Relaxed structures: YAs

One point defect at a time was put into YAs: Y vacancy; Y interstitial. The perfect cell has 32 atoms. Its lattice was held, and the atoms relaxed.

A neutral Y vacancy in YAs (Fm-3m), 32-atom cell, relaxed in PBEsol (VASP):
{"group": "Im-3m", "cell": {"a": 11.5}, "sites": [["As", "8c", 0.25, 0.25, 0.25], ["As", "12d", 0, 0.25, 0.5], ["As", "12e", 0, 0, 0.2508], ["Y", "6b", 0, 0, 0.5], ["Y", "24h", 0, 0.2484, 0.2484]]}

A neutral Y interstitial in YAs (Fm-3m), 32-atom cell, relaxed in PBEsol (VASP):
{"group": "I-43m", "cell": {"a": 11.5}, "sites": [["As", "8c", 0.1295, 0.1295, 0.8705], ["As", "24g", 0.1185, 0.3727, 0.6273], ["Y", "2a", 0, 0, 0], ["Y", "8c", 0.1455, 0.1455, 0.1455], ["Y", "24g", 0.1221, 0.1221, 0.6249]]}
